Relaxed structures: In3Al2AsSb4

One point defect at a time was put into In3Al2AsSb4: Al vacancy (next to 2 As and 2 Sb); Sb-on-In antisite (site 3 of 3); Sb vacancy (site 3 of 4). The perfect cell has 30 atoms. Its lattice was held, and the atoms relaxed.

A neutral Al vacancy (next to 2 As and 2 Sb) in In3Al2AsSb4 (Imm2), 30-atom cell, spin-polarized, relaxed in r2SCAN:
29
Lattice="4.4689 4.4516 0 4.4689 -8.9033 0 -2.2345 -2.2258 -15.7611" pbc="T T T"
In 2.131 -6.692 -15.368
In -2.131 -2.212 -15.368
In 2.234 -2.226 -15.225
As 4.469 -6.677 -14.025
As 4.478 -2.264 -13.769
As -0.009 -2.187 -13.769
Al 4.473 -8.846 -12.776
Al 4.465 -4.509 -12.776
Sb 2.234 -8.903 -11.207
Sb 2.242 -4.483 -11.233
Sb 2.227 0.031 -11.233
Al 2.234 -2.226 -9.778
Al 2.192 -6.684 -9.719
Al 2.277 2.232 -9.719
Sb 4.469 -6.677 -8.234
Sb 0.026 -2.21 -8.201
Sb 4.443 -2.242 -8.201
In 4.476 -8.885 -6.476
In 4.462 -4.47 -6.476
In 4.469 0 -6.482
Sb 2.23 -4.464 -4.763
Sb 6.703 -4.452 -4.771
Sb 2.239 0.013 -4.763
In 2.234 -2.226 -3.031
In 6.67 -2.237 -3.019
In 2.268 2.237 -3.019
Sb 4.469 -6.677 -1.374
Sb 4.445 -2.198 -1.303
Sb 4.493 2.198 -1.303

A neutral Al vacancy (next to 2 As and 2 Sb) in In3Al2AsSb4 (Imm2), 30-atom cell, spin-polarized, relaxed in PBEsol (doubtful):
29
Lattice="4.4539 4.4382 0 4.4539 -8.8764 0 -2.227 -2.2191 -15.6544" pbc="T T T"
In 2.12 -6.668 -15.234
In -2.12 -2.208 -15.234
In 2.227 -2.219 -15.09
As 4.454 -6.657 -13.908
As -0.005 -2.229 -13.613
As 4.458 -2.209 -13.613
Al 4.493 -8.83 -12.654
Al 4.414 -4.485 -12.654
Sb 2.072 -4.464 -11.262
Sb 2.381 0.026 -11.262
Sb 2.227 -8.876 -11.12
Al 2.227 -2.219 -9.775
Al 2.178 -6.626 -9.679
Al 2.276 2.187 -9.679
Sb 4.454 -6.657 -8.2
Sb 0.039 -2.197 -8.165
Sb 4.415 -2.242 -8.165
In 4.454 0 -6.455
In 4.457 -8.856 -6.442
In 4.451 -4.459 -6.442
Sb 2.222 -4.452 -4.732
Sb 6.681 -4.438 -4.736
Sb 2.232 0.014 -4.732
In 2.227 -2.219 -3.002
In 6.65 -2.231 -2.988
In 2.258 2.231 -2.988
Sb 4.454 -6.657 -1.338
Sb 4.433 -2.188 -1.273
Sb 4.475 2.188 -1.273

A neutral Sb-on-In antisite (site 3 of 3) in In3Al2AsSb4 (Imm2), 30-atom cell, relaxed in r2SCAN:
30
Lattice="4.4689 4.4516 0 4.4689 -8.9033 0 -2.2345 -2.2258 -15.7611" pbc="T T T"
In 2.227 -6.671 -15.402
In 2.234 -2.226 -15.399
In 2.242 2.219 -15.402
As 4.469 -6.677 -13.928
As 0.004 -2.234 -13.92
As 4.465 -2.218 -13.92
Al 0 -4.452 -12.687
Al 4.467 -4.448 -12.694
Al 0.002 -0.004 -12.694
Sb 2.234 -8.903 -11.217
Sb 2.233 -4.467 -11.209
Sb 2.236 0.015 -11.209
Al 2.265 -6.69 -9.705
Al 6.673 -6.665 -9.705
Al 2.234 -2.226 -9.748
Sb 4.469 -2.296 -8.292
Sb 0 -2.155 -8.292
Sb 4.469 -6.677 -8.171
In 4.458 -4.438 -6.467
In 0.011 -0.014 -6.467
Sb 4.469 0 -6.443
Sb 6.703 -4.452 -4.787
Sb 2.324 -4.445 -4.648
Sb 2.145 -0.007 -4.648
In 6.679 -6.633 -3.028
In 6.728 -2.27 -3.028
In 2.234 -2.226 -2.955
Sb 4.469 -6.677 -1.324
Sb 4.499 -2.219 -1.335
Sb 4.439 2.219 -1.335

A neutral Sb-on-In antisite (site 3 of 3) in In3Al2AsSb4 (Imm2), 30-atom cell, relaxed in PBEsol:
30
Lattice="4.4539 4.4382 0 4.4539 -8.8764 0 -2.227 -2.2191 -15.6544" pbc="T T T"
In 2.22 -6.651 -15.297
In 2.227 -2.219 -15.293
In 2.234 2.213 -15.297
As 4.454 -6.657 -13.836
As 0.003 -2.227 -13.827
As 4.451 -2.211 -13.827
Al 0 -4.438 -12.605
Al 4.453 -4.435 -12.613
Al 0.001 -0.004 -12.613
Sb 2.227 -8.876 -11.14
Sb 2.227 -4.453 -11.133
Sb 2.227 0.014 -11.133
Al 2.227 -2.219 -9.68
Al 2.262 -6.668 -9.639
Al 6.646 -6.646 -9.639
Sb 4.456 -2.284 -8.228
Sb -0.002 -2.154 -8.228
Sb 4.454 -6.657 -8.109
In 4.444 -4.423 -6.422
In 0.01 -0.015 -6.422
Sb 4.454 0 -6.397
Sb 6.681 -4.438 -4.754
Sb 2.314 -4.433 -4.62
Sb 2.14 -0.005 -4.62
In 6.659 -6.612 -3.007
In 6.703 -2.265 -3.007
In 2.227 -2.219 -2.937
Sb 4.454 -6.657 -1.318
Sb 4.483 -2.213 -1.327
Sb 4.425 2.213 -1.327

A neutral Sb vacancy (site 3 of 4) in In3Al2AsSb4 (Imm2), 30-atom cell, spin-polarized, relaxed in r2SCAN:
29
Lattice="4.4689 4.4516 0 4.4689 -8.9033 0 -2.2345 -2.2258 -15.7611" pbc="T T T"
In 2.172 -2.296 -15.441
In 2.449 -6.793 -15.335
In 2.345 2.127 -15.291
As 4.504 -2.308 -14.017
As 4.651 -6.749 -13.689
As 0.07 -2.271 -13.736
Al 0.527 -4.555 -13.07
Al 4.667 -4.442 -12.67
Al 0.588 0.395 -11.667
Sb 2.371 -4.423 -11.188
Sb 2.375 -8.822 -11.108
Al 1.884 -1.979 -10.049
Al 6.379 -6.718 -9.857
Al 2.069 -6.62 -9.607
Sb -0.246 -2.288 -8.378
Sb 4.15 -2.116 -8.377
Sb 4.305 -6.636 -8.133
In 4.34 -8.981 -6.551
In 4.353 -4.312 -6.53
In 4.366 0 -6.527
Sb 2.139 -4.461 -4.803
Sb 6.605 -4.443 -4.807
Sb 2.13 -0.063 -4.808
In 6.638 -6.71 -3.109
In 6.725 -2.233 -3.053
In 2.207 -2.276 -3.028
Sb 4.411 2.195 -1.359
Sb 4.487 -6.781 -1.304
Sb 4.494 -2.337 -1.345

A neutral Sb vacancy (site 3 of 4) in In3Al2AsSb4 (Imm2), 30-atom cell, spin-polarized, relaxed in PBEsol:
29
Lattice="4.4539 4.4382 0 4.4539 -8.8764 0 -2.227 -2.2191 -15.6544" pbc="T T T"
In 2.189 -2.22 -15.316
In 2.429 -6.727 -15.208
In 2.315 2.197 -15.151
As 4.486 -2.246 -13.883
As 4.612 -6.768 -13.567
As 0.092 -2.132 -13.592
Al 0.546 -4.462 -12.927
Al 4.648 -4.439 -12.575
Al 0.561 0.1 -11.731
Sb 2.395 -4.416 -11.061
Sb 2.368 -8.862 -11.033
Al 1.861 -1.953 -9.995
Al 6.342 -6.838 -9.891
Al 2.061 -6.65 -9.543
Sb -0.276 -2.302 -8.343
Sb 4.12 -2.12 -8.332
Sb 4.315 -6.658 -8.113
In 4.321 -8.976 -6.512
In 4.349 -4.327 -6.518
In 4.37 -0.004 -6.492
Sb 2.148 -4.438 -4.775
Sb 6.578 -4.419 -4.773
Sb 2.132 -0.046 -4.782
In 6.622 -6.673 -3.074
In 2.211 -2.246 -3.013
In 6.687 -2.209 -3.024
Sb 4.461 -6.713 -1.288
Sb 4.467 -2.28 -1.304
Sb 4.418 2.255 -1.334
